VW2Mo (P4/mmm)

VW2Mo was built from NbW2Mo (P4/mmm; itself made from Nb by substitution) by replacing Nb by V.

Method
We optimised the atoms and lattice with plane-wave PBEsol, keeping the symmetry. For comparison we relaxed it with the machine-learned potential PET-MAD-S 1.6.

Computing times, on virtual CPUs of a shared Intel Xeon (Granite Rapids) server
Method | k-points | One run
PBEsol | 9×9×12 | 26 s on 1 CPU
PET-MAD-S 1.6 | n/a | under 1 s on 1 CPU
One run is the wall time to compute the 4-atom cell from scratch, at fixed geometry with those k-points, plus any analysis of its bands, orbitals and charges, which differs between methods.

The plasma energy is the unscreened one, from the bands' slopes on the Fermi surface, which was sampled on a fine grid of its own, and not on the k-mesh. It is not the plasmon's energy, which is shifted by transitions between bands. Among metals that have been measured, Drude fits to optical data mostly come within 10% of such values for simple and noble metals. They are up to about 40% lower for transition metals and their compounds, and lower still for strongly correlated ones. The mean over directions is a root mean square. Spin-orbit coupling can matter with W: in tests on metals with 5d elements, it lowered the plasma energy by 5% typically and 17% at most. The resistivity is only the part that phonons cause in a perfect, ordered crystal, by the Boltzmann equation with harmonic phonons and no thermal expansion. In tests, half of 39 compounds measured 1.2 to 2 times PBEsol's, in part from their defects. A third measured more, carbides often several times as much, and a few somewhat less. Spin-orbit coupling is left out, and can matter with W: in tests with Ta, W, Re, Ir and Pt, leaving it out put the resistivity 4 to 36% low. The mean over directions is the inverse of the mean conductivity, and is near a polycrystal's value.

Structure
The crystal is tetragonal (P4/mmm). Its primitive cell in JSON:
{"lattice_angstrom": [[4.3774, 0.0, 0.0], [0.0, 4.3774, 0.0], [0.0, 0.0, 3.1032]], "species": ["V", "Mo", "W", "W"], "fractional": [[0.5, 0.5, 0.0], [0.0, 0.0, 0.0], [0.0, 0.5, 0.5], [0.5, 0.0, 0.5]]}

Properties
Formation energy (eV/atom): PBEsol gives −0.083, PET-MAD-S 1.6 gives −0.092
Volume per atom (Å³): PBEsol gives 14.87, PET-MAD-S 1.6 gives 15.23
Resistivity from phonons at 300 K (mean over directions), in μΩ cm: PBEsol gives 4.04
Drude plasma energy (mean over directions), in eV: PBEsol gives 6.79

It has no band gap in PBEsol, and the states at the Fermi level are mainly W d and V d.

Stability
At 0 K, PBEsol finds no imaginary vibration in a supercell of 108 atoms.